Crystal record: MoSiC2 (P63mc)

The starting structure is that of SiC (P6_3mc), with half of the Si replaced by Mo in one ordered arrangement.

We optimised the atoms and lattice with plane-wave PBEsol in our DFT code, keeping the symmetry. For comparison we relaxed it with r2SCAN+rVV10+SOC (our DFT code), the machine-learned potential PET-OMat-S and PBE (VASP).

Computing times, on virtual CPUs of a shared Intel Xeon (Granite Rapids) server
Method | k-points | One run
PBEsol (our DFT code) | 14×14×3 | 32 s on 1 CPU
PBE (VASP) | 14×14×3 | not given
r2SCAN+rVV10+SOC (our DFT code) | 14×14×3 | 3.1 min on 2 CPUs
PET-OMat-S | n/a | 1.1 s on 1 CPU
One run is the wall time to compute the 8-atom cell from scratch, at fixed geometry with those k-points, plus any analysis of its bands, orbitals and charges, which differs between methods.

The density of states is a broadened average over interpolated bands, and can be 20% or more from the value at the Fermi level itself. The formation energy's elemental references include diamond-cubic C.

data_MoSiC2
_symmetry_space_group_name_H-M 'P63mc'
_symmetry_Int_Tables_number 186
_cell_length_a 3.09
_cell_length_b 3.09
_cell_length_c 11.105
_cell_angle_alpha 90
_cell_angle_beta 90
_cell_angle_gamma 120
loop_
_atom_site_label
_atom_site_fract_x
_atom_site_fract_y
_atom_site_fract_z
C1 0.3333 0.6667 0.2406
C2 0 0 0.0147
Si1 0 0 0.1895
Mo1 0.3333 0.6667 0.4312

At 0 K, PBEsol finds no imaginary vibration at the zone centre. In PBEsol it is unstable against its elements.

Property | PBEsol | r2SCAN+rVV10+SOC | PET-OMat-S | PBE
Formation energy (eV/atom) | 0.279 | 0.230 | 0.261 | 0.251
Volume per atom (Å³) | 11.48 | 11.57 | 11.62 | 11.73
Bulk modulus (GPa) | 224 | n/a | 199 | n/a
Density of states at E_F (states/eV per atom) | 0.35 | 0.31 | n/a | 0.35
Shear modulus (GPa) | 102 | n/a | 75 | n/a
Highest phonon at Γ (cm⁻¹) | 777 | n/a | 781 | n/a

It has no band gap in PBEsol, and the states at the Fermi level are mainly Mo d.